Magnetic moments of Mn4Sn2P (I4/mcm)

The starting structure is that of V4SiSb2 (I4/mcm), with V replaced by Mn, Sb replaced by Sn, and Si replaced by P.

VASP relaxed the atoms and the lattice in PBE, with PBE PAW potentials (P, Mn_pv, Sn_d), a 520 eV cutoff, Gaussian smearing of 0.1 eV and 6×6×6 k-points along the computed cell's own vectors. The spins are collinear and spin–orbit coupling is left out, so no moment has an orbital part. An atom's moment is the part within a sphere round it, so the atoms' moments needn't add up to the cell's. In a test, such moments on V to Ni lay typically 0.2 to 0.4 μB from measured ordered moments. In a test, a search of spin orders like the one below ended with antiparallel spins for three in four known antiferromagnets, and with parallel ones for seven in eight ferromagnets.

Computing times, on virtual CPUs of a shared server
Method | k-points | Work | Runs | Total CPU time
PBE (VASP) | 6×6×6 | 1 cell of 14 atoms, relaxed | 6 | 9.5 h
A total includes any relaxation, mostly from another method's geometry, and further runs for band edges, spin states, other properties or references, whose cells and meshes can differ.

The PBE formation energy is against the pure elements, each relaxed by the same method, and has no fitted corrections. In a test on known compounds, such values lay typically 0.05 eV per atom from measured enthalpies, and over 0.18 in one case of ten. It doesn't show whether the crystal is stable against other compounds.

Net spin moment of the 14-atom cell: PBE gives 18.73 μB
Formation energy: PBE gives −0.087 eV/atom
Volume: PBE gives 15.30 Å³ per atom

In PBE the state given has parallel spins, and no gap or one of under 0.1 eV. Its spins started with sizes of 4 μB on Mn. The crystal was first relaxed from a start with parallel spins, and two other patterns of signs were then tried at that geometry. The first state is the one given. The nearest other had antiparallel spins that cancel, and lay 21 meV per atom of Mn above it. An order that wasn't tried may lie lower. The relaxation kept the symmetry of the atoms and their starting spins. Any distortions of under 0.02 Å were then averaged out.

The crystal is tetragonal, I4/mcm (No. 140), with a = 9.689 Å, c = 4.562 Å. These and the sites are of the conventional cell, and the computed one has 14 atoms.

Element | Site | Position | Spin moment in PBE (μB)
P | 4a | 0, 0, 1/4 | −0.10
Mn | 16k | 0.1965, 0.0804, 0 | 2.42
Sn | 8h | 0.1408, 0.3592, 0 | −0.14